Relaxed structures: MnFe2Ni

Biaxial strain was applied to MnFe2Ni in the (001) plane. Positive strain is tensile. Indices refer to the conventional cell of the ordered crystal (C2/m). The atoms and the rest of the lattice relaxed, so that the only stress is the imposed one.

MnFe2Ni (C2/m), -1% biaxial strain in the (001) plane, spin-polarized, relaxed in PBEsol (VASP) (doubtful):
{"group": "C2/m", "cell": {"a": 8.081, "b": 2.405, "c": 4.268, "beta": 99.13}, "sites": [["Fe", "4i", 0.2492, 0, 0.7473], ["Mn", "2d", 0, 0.5, 0.5], ["Ni", "2a", 0, 0, 0]]}

MnFe2Ni (C2/m), +1% biaxial strain in the (001) plane, spin-polarized, relaxed in PBEsol (VASP) (doubtful):
{"group": "C2/m", "cell": {"a": 8.244, "b": 2.454, "c": 4.224, "beta": 100.44}, "sites": [["Fe", "4i", 0.2488, 0, 0.7474], ["Mn", "2d", 0, 0.5, 0.5], ["Ni", "2a", 0, 0, 0]]}

MnFe2Ni (C2/m), +2% biaxial strain in the (001) plane, spin-polarized, relaxed in PBEsol (VASP) (doubtful):
{"group": "C2/m", "cell": {"a": 8.326, "b": 2.478, "c": 4.201, "beta": 101.14}, "sites": [["Fe", "4i", 0.2486, 0, 0.7475], ["Mn", "2d", 0, 0.5, 0.5], ["Ni", "2a", 0, 0, 0]]}

MnFe2Ni (C2/m), +2% biaxial strain in the (001) plane, other dimensions held, spin-polarized, relaxed in PBEsol (VASP) (doubtful):
{"group": "C2/m", "cell": {"a": 8.326, "b": 2.478, "c": 4.249, "beta": 99.95}, "sites": [["Fe", "4i", 0.2494, 0, 0.7485], ["Mn", "2d", 0, 0.5, 0.5], ["Ni", "2a", 0, 0, 0]]}
